Relaxed structures: NaLiCr2F8

In NaLiCr2F8, one Cr atom in 6 was replaced by Co or Pb. All runs used one cell of 36 atoms, in which the atoms and the lattice relaxed.

Co substituting for Cr in NaLiCr2F8 (Immm), 1 in 6, spin-polarized, relaxed in PBEsol:
36
Lattice="-4.6305 0 -4.6323 5.0386 0 -5.0367 0.204 -9.1173 -4.8345" pbc="T T T"
F -0.904 -9.007 -10.982
F -0.902 -6.185 -10.98
F 1.277 -7.6 -10.537
F 1.271 -4.584 -10.532
Cr 0.408 -9.098 -9.669
Cr 0.408 -6.097 -9.669
Cr 0.408 -3.029 -9.669
Co 0.408 -0.019 -9.669
F 4.36 -7.481 -8.989
F -0.461 -7.6 -8.801
F -0.455 -4.584 -8.806
F -0.489 -1.637 -8.772
F 1.72 -9.007 -8.356
F 1.718 -6.185 -8.358
F 1.722 -2.959 -8.354
F 1.717 -0.124 -8.359
F -3.111 -5.949 -8.151
Li 2.723 -7.589 -7.353
Na 2.723 -4.573 -7.353
Li 2.723 -1.525 -7.353
Na -2.111 -7.601 -7.151
Li -2.111 -4.548 -7.151
Na -2.111 -1.516 -7.151
F 3.724 -2.959 -6.351
F 3.729 -0.124 -6.346
F -1.111 -5.949 -6.15
F -1.107 -3.142 -6.146
F 1.087 -7.481 -5.717
F 1.076 -4.531 -5.706
F 1.064 -1.513 -5.694
F -3.733 -1.637 -5.529
Cr 0.204 -6.046 -4.834
Cr 0.204 -3.049 -4.834
F -0.668 -4.531 -3.963
F -0.656 -1.513 -3.975
F 1.515 -3.142 -3.523

Pb substituting for Cr in NaLiCr2F8 (Immm), 1 in 6, spin-polarized, relaxed in PBEsol:
36
Lattice="-4.7294 0 -4.7312 5.0894 0 -5.0875 0.18 -9.4113 -4.9093" pbc="T T T"
F -0.971 -9.305 -11.15
F -0.955 -6.427 -11.134
F 1.227 -7.878 -10.685
F 1.224 -4.861 -10.683
Cr 0.36 -9.392 -9.819
Cr 0.36 -6.37 -9.819
Cr 0.36 -3.316 -9.819
F 4.326 -7.3 -9.054
F -0.507 -7.878 -8.952
F -0.504 -4.861 -8.955
F -0.573 -2.017 -8.886
F 1.691 -9.305 -8.487
F 1.675 -6.427 -8.503
F 1.676 -3.23 -8.502
F -3.219 -6.014 -8.31
F 1.896 -0.271 -8.282
Li 2.725 -7.749 -7.453
Na 2.725 -4.81 -7.453
Li 2.725 -1.7 -7.453
Na -2.185 -7.795 -7.275
Li -2.185 -4.645 -7.275
Na -2.185 -1.569 -7.275
F 3.553 -0.271 -6.624
F 3.773 -3.23 -6.404
F -1.15 -6.014 -6.24
F -1.133 -3.163 -6.223
F 1.123 -7.3 -5.852
F 1.057 -4.522 -5.786
F 1.032 -1.522 -5.761
F -3.797 -2.017 -5.664
Pb 0.18 -9.392 -4.909
Cr 0.18 -6.014 -4.909
Cr 0.18 -3.045 -4.909
F -0.672 -1.522 -4.057
F -0.697 -4.522 -4.033
F 1.493 -3.163 -3.596
